Computed properties of Cu2ZrSSeTe (C2/m)

The starting structure is a calculated one from the Open Quantum Materials Database.

Method
Structure relaxed by HSE06 in a DFT program. Relaxed separately: r2SCAN and the machine-learned potential PET-OMAD-S+D3(BJ).

Computing times, on virtual CPUs of a shared AMD EPYC server
Method | k-points | One run
HSE06 | 6×4×6 | 1.9 min on 8 CPUs
r2SCAN | 6×4×6 | 2.8 min on 1 CPU
r2SCAN+rVV10 | 6×4×6 | 43 s on 2 CPUs
HSEsol | 4×2×4 | 84 s on 2 CPUs
PET-OMAD-S+D3(BJ) | n/a | under 1 s on 1 CPU
One run is the wall time to compute the 12-atom cell from scratch, at fixed geometry with those k-points, plus any analysis of its bands, orbitals and charges, which differs between methods.

Spin-orbit coupling is left out of the properties listed below, though the crystal holds Te. The formation energy's elemental references include the S8 molecule.

Structure
data_Cu2ZrSSeTe
_symmetry_space_group_name_H-M 'C2/m'
_symmetry_Int_Tables_number 12
_cell_length_a 19.43
_cell_length_b 3.965
_cell_length_c 7.294
_cell_angle_alpha 90
_cell_angle_beta 98.71
_cell_angle_gamma 90
loop_
_atom_site_label
_atom_site_fract_x
_atom_site_fract_y
_atom_site_fract_z
S1 0.0822 0 0.8749
Cu1 0.0419 0 0.1654
Cu2 0.2907 0 0.572
Se1 0.5823 0 0.3433
Zr1 0.6383 0 0.0496
Te1 0.2499 0 0.2171

Stability
At 0 K, PBEsol in a DFT program finds no imaginary vibration at the zone centre.

Properties
Property | Method and value
Band gap (eV) | HSE06 gives 0.91, r2SCAN gives 0.33
Formation energy (eV/atom) | HSE06 gives −0.902, r2SCAN gives −0.858, PET-OMAD-S+D3(BJ) gives −0.702
Volume per atom (Å³) | HSE06 gives 23.15, r2SCAN gives 22.90, PET-OMAD-S+D3(BJ) gives 20.58
Bulk modulus (GPa) | PET-OMAD-S+D3(BJ) gives 51
Harmonic-mean electron mass (m_e) | r2SCAN gives 0.804
Harmonic-mean hole mass (m_e) | r2SCAN gives 0.30

In HSE06 the gap is indirect. PBEsol in a DFT program disagrees on the band gap, giving 0.02 eV.